Relaxed structures: Cs5Nb2S4Cl9

In Cs5Nb2S4Cl9, one Nb atom in 4 was replaced by Ti or V. All runs used one cell of 40 atoms, in which the atoms and the lattice relaxed.

Cs5Nb2S4Cl9 (Immm), relaxed in r2SCAN+rVV10:
{"group": "Immm", "cell": {"a": 7.167, "b": 10.336, "c": 16.25}, "sites": [["Cl", "2b", 0, 0.5, 0.5], ["Cl", "8l", 0, 0.254, 0.1295], ["Cl", "8m", 0.2404, 0.5, 0.2038], ["Cs", "2a", 0, 0, 0], ["Cs", "8l", 0, 0.2798, 0.3369], ["Nb", "4j", 0, 0.5, 0.0894], ["S", "8n", 0.2475, 0.4029, 0]]}

Cs5Nb2S4Cl9 (started in Immm), relaxed in HISS:
{"group": "C2/m", "cell": {"a": 12.754, "b": 16.43, "c": 7.34, "beta": 125.12}, "sites": [["Cl", "2c", 0, 0, 0.5], ["Cl", "8j", 0, 0.3002, 0.266], ["Cl", "8j", 0.2418, 0.3721, 0.7418], ["Cs", "2a", 0, 0, 0], ["Cs", "8j", 0.2226, 0.1647, 0.7226], ["Nb", "4h", 0, 0.413, 0.5], ["S", "4i", 0.0951, 0.5, 0.8347], ["S", "4i", 0.0951, 0.5, 0.3555]]}

Ti substituting for Nb in Cs5Nb2S4Cl9 (Immm), 1 in 4, spin-polarized, relaxed in HSE06:
40
Lattice="-3.6917 -5.2734 -8.2893 -3.6917 -5.2734 8.2893 -7.3745 10.5405 0" pbc="T T T"
Cl -11.061 2.526 -6.122
Cs -7.359 -2.944 -5.555
Cs -7.359 2.928 -5.553
Cl -9.342 -0.013 -4.977
Cl -5.414 -0.01 -5.001
Cl -5.654 -5.271 -3.303
Cl -9.073 5.273 -3.287
Cs -3.652 -2.338 -2.735
Cs -11.032 2.371 -2.679
Cl -7.385 2.654 -2.162
Cl -7.374 -7.812 -2.113
Cl -7.388 -2.738 -2.113
Ti -7.377 5.269 -1.538
Nb -7.381 -5.275 -1.45
S -9.139 -6.279 -0.008
S -5.619 -6.269 -0.005
S -9.143 -4.28 -0.005
S -5.624 -4.271 -0.008
Cl -11.068 -0.005 0.007
Cs -7.377 0.009 -0.011
Cl -3.689 -0.002 0.01
S -9.054 4.269 -0.017
S -5.705 4.257 -0.019
S -9.048 6.28 -0.019
S -5.699 6.268 -0.017
Cs -7.377 10.529 -0.011
Nb -7.381 -5.275 1.437
Nb -7.377 5.269 1.531
Cl -7.374 -7.813 2.102
Cl -7.388 -2.737 2.102
Cl -7.384 2.738 2.167
Cs -3.712 -2.332 2.734
Cs -11.086 2.336 2.736
Cl -5.657 -5.267 3.288
Cl -9.103 5.277 3.313
Cl -9.372 -0.009 5.002
Cl -5.417 -0.006 4.987
Cs -7.418 -2.939 5.554
Cs -7.413 2.893 5.611
Cl -11.061 2.61 6.127

Ti substituting for Nb in Cs5Nb2S4Cl9 (Immm), 1 in 4, spin-polarized, relaxed in PBEsol:
40
Lattice="-3.5725 -5.1708 -8.1224 -3.5725 -5.1708 8.1224 -7.1473 10.3431 0" pbc="T T T"
Cl -10.716 2.519 -5.986
Cs -7.135 -2.887 -5.467
Cs -7.137 2.89 -5.456
Cl -9.012 -0.004 -4.82
Cl -5.28 -0.005 -4.842
Cl -5.437 -5.168 -3.293
Cl -8.833 5.174 -3.276
Cs -3.54 -2.29 -2.661
Cs -10.687 2.319 -2.616
Cl -7.149 -2.651 -2.09
Cl -7.15 2.596 -2.128
Nb -7.146 -5.17 -1.457
Ti -7.147 5.172 -1.532
S -8.901 -6.179 -0.007
S -5.388 -6.173 -0.004
S -8.903 -4.168 -0.004
S -5.39 -4.162 -0.007
Cl -10.719 0.001 0.004
Cs -7.144 0.015 -0.008
Cl -3.573 0 0.006
S -8.827 4.162 -0.015
S -5.469 4.157 -0.018
S -8.824 6.187 -0.018
S -5.467 6.182 -0.015
Cs -7.149 10.329 -0.008
Nb -7.146 -5.17 1.446
Nb -7.147 5.172 1.521
Cl -7.142 -7.69 2.08
Cl -7.15 -2.651 2.08
Cl -7.15 2.654 2.137
Cs -3.583 -2.283 2.656
Cs -10.729 2.283 2.666
Cl -5.438 -5.165 3.28
Cl -8.854 5.177 3.302
Cl -9.033 -0.001 4.847
Cl -5.282 -0.002 4.829
Cs -7.179 -2.88 5.461
Cs -7.179 2.854 5.506
Cl -3.569 -2.519 6.032
Cl -10.716 2.578 5.995

Ti substituting for Nb in Cs5Nb2S4Cl9 (Immm), 1 in 4, spin-polarized, relaxed in r2SCAN:
40
Lattice="-3.628 -5.2485 -8.2474 -3.628 -5.2485 8.2474 -7.2563 10.4971 0" pbc="T T T"
Cl -10.88 2.55 -6.075
Cs -7.243 -2.941 -5.542
Cs -7.245 2.934 -5.542
Cl -9.158 -0.006 -4.912
Cl -5.355 -0.007 -4.94
Cl -5.527 -5.246 -3.322
Cl -8.957 5.251 -3.308
Cs -3.596 -2.313 -2.71
Cs -10.854 2.344 -2.657
Cl -7.261 2.626 -2.166
Cl -7.252 -7.802 -2.116
Cl -7.261 -2.694 -2.116
Ti -7.256 5.249 -1.556
Nb -7.256 -5.248 -1.462
S -9.028 -6.256 -0.007
S -5.481 -6.248 -0.005
S -9.031 -4.249 -0.005
S -5.484 -4.241 -0.007
Cl -10.884 0 0.006
Cs -7.251 0.015 -0.004
Cl -3.628 0 0.007
S -8.947 4.243 -0.014
S -5.569 4.235 -0.017
S -8.944 6.262 -0.017
S -5.565 6.255 -0.014
Cs -7.261 10.482 -0.004
Nb -7.256 -5.248 1.449
Nb -7.256 5.249 1.543
Cl -7.251 -7.802 2.106
Cl -7.261 -2.695 2.106
Cl -7.261 2.698 2.173
Cs -3.642 -2.308 2.706
Cs -10.896 2.314 2.705
Cl -5.529 -5.242 3.308
Cl -8.983 5.255 3.335
Cl -9.184 -0.002 4.939
Cl -5.357 -0.003 4.925
Cs -7.288 -2.936 5.538
Cs -7.286 2.905 5.591
Cl -10.88 2.623 6.081

Ti substituting for Nb in Cs5Nb2S4Cl9 (Immm), 1 in 4, spin-polarized, relaxed in r2SCAN+rVV10:
40
Lattice="-3.5576 -5.1745 -8.1503 -3.5576 -5.1745 8.1503 -7.1128 10.3472 0" pbc="T T T"
Cl -3.554 -2.544 -6.051
Cl -10.668 2.541 -5.986
Cs -7.102 -2.916 -5.492
Cs -7.107 2.91 -5.492
Cl -8.951 -0.007 -4.819
Cl -5.279 -0.006 -4.848
Cl -5.391 -5.174 -3.317
Cl -8.81 5.174 -3.302
Cs -3.529 -2.262 -2.665
Cs -10.649 2.287 -2.617
Cl -7.116 2.567 -2.157
Cl -7.118 -2.63 -2.109
Ti -7.113 5.173 -1.551
Nb -7.115 -5.175 -1.459
S -8.888 -6.182 -0.008
S -5.339 -6.176 -0.005
S -8.89 -4.174 -0.005
S -5.341 -4.168 -0.008
Cl -10.671 -0.001 0.007
Cs -7.11 0.015 0
Cl -3.557 0 0.004
S -8.806 4.166 -0.012
S -5.423 4.16 -0.016
S -8.804 6.186 -0.016
S -5.421 6.18 -0.012
Cs -7.117 10.332 0
Nb -7.115 -5.175 1.446
Nb -7.113 5.173 1.538
Cl -7.118 -2.631 2.099
Cl -7.117 2.631 2.164
Cs -3.569 -2.26 2.659
Cs -10.678 2.262 2.659
Cl -5.393 -5.17 3.302
Cl -8.834 5.179 3.331
Cl -8.975 -0.002 4.848
Cl -5.28 -0.002 4.833
Cs -7.143 -2.913 5.485
Cs -7.136 2.885 5.533
Cl -3.554 -2.546 6.041
Cl -10.668 2.604 5.993

Ti substituting for Nb in Cs5Nb2S4Cl9 (Immm), 1 in 4, spin-polarized, relaxed in HISS:
40
Lattice="-3.6432 -5.2273 -8.2526 -3.6432 -5.2273 8.2526 -7.2842 10.453 0" pbc="T T T"
Cl -10.922 2.519 -6.072
Cs -7.27 -2.922 -5.526
Cs -7.272 2.903 -5.538
Cl -5.356 -0.009 -4.975
Cl -9.188 -0.009 -4.941
Cl -5.566 -5.224 -3.286
Cl -8.966 5.229 -3.278
Cs -3.611 -2.309 -2.726
Cs -10.898 2.336 -2.668
Cl -7.29 2.635 -2.171
Cl -7.28 -7.751 -2.106
Cl -7.292 -2.704 -2.106
Ti -7.285 5.226 -1.543
Nb -7.286 -5.228 -1.434
S -9.042 -6.226 -0.005
S -5.524 -6.215 -0.003
S -9.047 -4.24 -0.003
S -5.529 -4.229 -0.005
Cl -10.928 -0.001 0.012
Cs -7.28 0.018 -0.008
Cl -3.643 0 0.009
S -8.947 4.233 -0.033
S -5.627 4.225 -0.035
S -8.943 6.227 -0.035
S -5.623 6.219 -0.033
Cs -7.289 10.434 -0.008
Nb -7.286 -5.228 1.426
Nb -7.285 5.226 1.545
Cl -7.278 -7.754 2.099
Cl -7.293 -2.701 2.099
Cl -7.291 2.706 2.18
Cs -3.659 -2.306 2.727
Cs -10.941 2.322 2.714
Cl -5.572 -5.219 3.278
Cl -9.025 5.234 3.312
Cl -9.246 -0.004 4.974
Cl -5.363 -0.004 4.967
Cs -7.317 -2.919 5.527
Cs -7.315 2.889 5.585
Cl -10.923 2.59 6.082

V substituting for Nb in Cs5Nb2S4Cl9 (Immm), 1 in 4, relaxed in HSE06:
40
Lattice="-3.6965 -5.2725 -8.2423 -3.6965 -5.2725 8.2423 -7.3904 10.5432 0" pbc="T T T"
Cs -7.38 -2.933 -5.534
Cs -7.378 2.96 -5.47
Cl -9.371 -0.003 -4.99
Cl -5.423 -0.003 -4.952
Cl -5.667 -5.271 -3.3
Cl -9.06 5.273 -3.197
Cs -3.668 -2.354 -2.711
Cs -11.058 2.37 -2.704
Cl -7.388 -7.808 -2.107
Cl -7.396 -2.738 -2.107
Cl -7.396 2.696 -2.063
Cl -7.386 7.847 -2.063
Nb -7.392 -5.273 -1.446
V -7.391 5.271 -1.405
S -9.08 4.278 -0.068
S -5.705 4.274 -0.069
S -9.077 6.268 -0.069
S -5.702 6.264 -0.068
Cs -7.387 -10.537 -0.005
S -9.152 -6.274 -0.004
S -5.63 -6.27 -0.002
S -9.154 -4.276 -0.002
S -5.633 -4.272 -0.004
Cl -11.088 -0.001 0.008
Cs -7.397 -0.009 -0.005
Cl -3.696 0 0.009
Nb -7.392 -5.273 1.44
Nb -7.391 5.271 1.421
Cl -7.39 -7.81 2.102
Cl -7.395 -2.736 2.102
Cl -7.394 2.742 2.089
Cl -7.388 7.801 2.089
Cs -3.709 -2.341 2.708
Cs -11.1 2.31 2.773
Cl -5.666 -5.271 3.291
Cl -9.108 5.273 3.252
Cl -5.421 -0.002 4.942
Cl -9.419 -0.004 5.045
Cs -7.42 -2.92 5.532
Cs -7.42 2.899 5.538

V substituting for Nb in Cs5Nb2S4Cl9 (Immm), 1 in 4, relaxed in PBEsol:
40
Lattice="-3.5862 -5.1682 -8.0786 -3.5862 -5.1682 8.0786 -7.1683 10.3336 0" pbc="T T T"
Cl -3.584 -2.519 -5.998
Cs -7.171 -2.874 -5.446
Cs -7.169 2.893 -5.394
Cl -9.045 -0.003 -4.828
Cl -5.293 -0.002 -4.793
Cl -5.464 -5.168 -3.29
Cl -8.811 5.167 -3.183
Cs -3.571 -2.304 -2.64
Cs -10.741 2.305 -2.639
Cl -7.173 -2.652 -2.084
Cl -7.172 2.647 -2.032
Cl -7.167 7.685 -2.032
Nb -7.171 -5.169 -1.45
V -7.169 5.166 -1.409
S -8.86 4.167 -0.073
S -5.48 4.164 -0.075
S -8.858 6.168 -0.075
S -5.478 6.166 -0.073
Cs -7.171 -10.332 -0.002
S -8.929 -6.174 -0.001
S -5.412 -6.173 0.001
S -8.931 -4.165 0.001
S -5.413 -4.164 -0.001
Cl -10.756 -0.002 0.008
Cs -7.172 -0.006 -0.002
Cl -3.585 -0.001 0.001
Nb -7.171 -5.169 1.448
Nb -7.169 5.166 1.428
Cl -7.172 -2.65 2.08
Cl -7.171 2.65 2.073
Cl -7.168 7.682 2.073
Cs -3.585 -2.296 2.633
Cs -10.756 2.271 2.684
Cl -5.463 -5.168 3.286
Cl -8.879 5.166 3.251
Cl -5.293 -0.001 4.788
Cl -9.114 -0.003 4.895
Cs -7.185 -2.866 5.439
Cs -7.184 2.858 5.439
Cl -3.584 -2.518 5.995

V substituting for Nb in Cs5Nb2S4Cl9 (Immm), 1 in 4, relaxed in r2SCAN:
40
Lattice="-3.6342 -5.2544 -8.1973 -3.6342 -5.2544 8.1973 -7.2668 10.5077 0" pbc="T T T"
Cs -7.266 -2.932 -5.52
Cs -7.262 2.955 -5.464
Cl -9.176 -0.002 -4.921
Cl -5.362 -0.002 -4.886
Cl -5.54 -5.254 -3.319
Cl -8.931 5.254 -3.217
Cs -3.617 -2.33 -2.685
Cs -10.881 2.337 -2.682
Cl -7.27 -2.703 -2.109
Cl -7.27 2.673 -2.063
Cl -7.265 7.834 -2.063
Nb -7.268 -5.255 -1.457
V -7.267 5.254 -1.418
S -8.971 4.256 -0.067
S -5.565 4.254 -0.069
S -8.969 6.253 -0.069
S -5.563 6.251 -0.067
Cs -7.266 -10.5 0.002
S -9.042 -6.259 -0.003
S -5.492 -6.257 -0.001
S -9.044 -4.252 -0.001
S -5.494 -4.251 -0.003
Cl -10.901 -0.001 0.007
Cs -7.27 -0.01 0.002
Cl -3.634 0 0.003
Nb -7.267 5.254 1.438
Nb -7.268 -5.255 1.452
Cl -7.266 -7.807 2.104
Cl -7.27 -2.702 2.104
Cl -7.269 2.703 2.097
Cl -7.265 7.804 2.097
Cs -3.636 -2.323 2.678
Cs -10.907 2.298 2.733
Cl -5.54 -5.253 3.311
Cl -8.993 5.255 3.277
Cl -5.362 -0.001 4.878
Cl -9.237 -0.002 4.981
Cs -7.285 -2.925 5.512
Cs -7.288 2.916 5.515
Cl -3.632 -2.552 6.088

V substituting for Nb in Cs5Nb2S4Cl9 (Immm), 1 in 4, relaxed in r2SCAN+rVV10:
40
Lattice="-3.563 -5.1847 -8.0982 -3.563 -5.1847 8.0982 -7.1228 10.367 0" pbc="T T T"
Cl -3.561 -2.544 -6.003
Cl -10.685 2.541 -6.008
Cs -7.123 -2.909 -5.469
Cs -7.124 2.928 -5.417
Cl -8.968 -0.003 -4.822
Cl -5.285 -0.002 -4.794
Cl -5.403 -5.185 -3.316
Cl -8.785 5.183 -3.208
Cs -3.544 -2.284 -2.641
Cs -10.671 2.286 -2.637
Cl -7.127 -2.642 -2.103
Cl -7.125 2.62 -2.054
Nb -7.125 -5.185 -1.456
V -7.124 5.183 -1.412
S -8.829 4.185 -0.063
S -5.42 4.184 -0.065
S -8.827 6.182 -0.065
S -5.418 6.181 -0.063
Cs -7.127 -10.359 0.002
S -8.9 -6.189 -0.004
S -5.349 -6.188 -0.002
S -8.902 -4.182 -0.002
S -5.35 -4.182 -0.004
Cl -10.687 -0.002 0.007
Cs -7.124 -0.011 0.002
Cl -3.562 -0.001 -0.001
Nb -7.125 -5.185 1.448
Nb -7.124 5.183 1.439
Cl -7.126 -2.642 2.095
Cl -7.126 2.64 2.091
Cs -3.564 -2.277 2.629
Cs -10.686 2.253 2.681
Cl -5.402 -5.184 3.305
Cl -8.843 5.184 3.276
Cl -5.284 -0.001 4.783
Cl -9.026 -0.002 4.891
Cs -7.143 -2.902 5.457
Cs -7.139 2.895 5.461
Cl -3.561 -2.544 5.996
Cl -10.685 2.561 6.044

V substituting for Nb in Cs5Nb2S4Cl9 (Immm), 1 in 4, relaxed in HISS:
40
Lattice="-3.6457 -5.2372 -8.199 -3.6457 -5.2372 8.199 -7.2899 10.4734 0" pbc="T T T"
Cs -7.272 -2.923 -5.502
Cs -7.27 2.958 -5.433
Cl -9.239 -0.003 -4.96
Cl -5.365 -0.003 -4.926
Cl -5.575 -5.235 -3.288
Cl -8.963 5.239 -3.185
Cs -3.611 -2.328 -2.7
Cs -10.898 2.356 -2.685
Cl -7.286 -7.761 -2.103
Cl -7.296 -2.714 -2.103
Cl -7.296 2.656 -2.068
Cl -7.285 7.817 -2.068
Nb -7.291 -5.237 -1.435
V -7.29 5.236 -1.401
S -8.974 4.25 -0.059
S -5.61 4.245 -0.061
S -8.971 6.228 -0.061
S -5.607 6.223 -0.059
Cs -7.286 -10.464 -0.006
S -9.049 -6.232 -0.006
S -5.53 -6.228 -0.004
S -9.052 -4.247 -0.004
S -5.533 -4.243 -0.006
Cl -10.936 -0.001 0.007
Cs -7.296 -0.011 -0.006
Cl -3.645 0 0.013
Nb -7.291 -5.237 1.424
Nb -7.29 5.236 1.415
Cl -7.289 -7.761 2.094
Cl -7.293 -2.714 2.094
Cl -7.293 2.723 2.084
Cl -7.287 7.75 2.084
Cs -3.664 -2.314 2.697
Cs -10.956 2.277 2.766
Cl -8.988 5.239 3.239
Cl -5.571 -5.235 3.273
Cl -5.361 -0.003 4.911
Cl -9.264 -0.003 5.014
Cs -7.325 -2.909 5.499
Cs -7.328 2.879 5.514
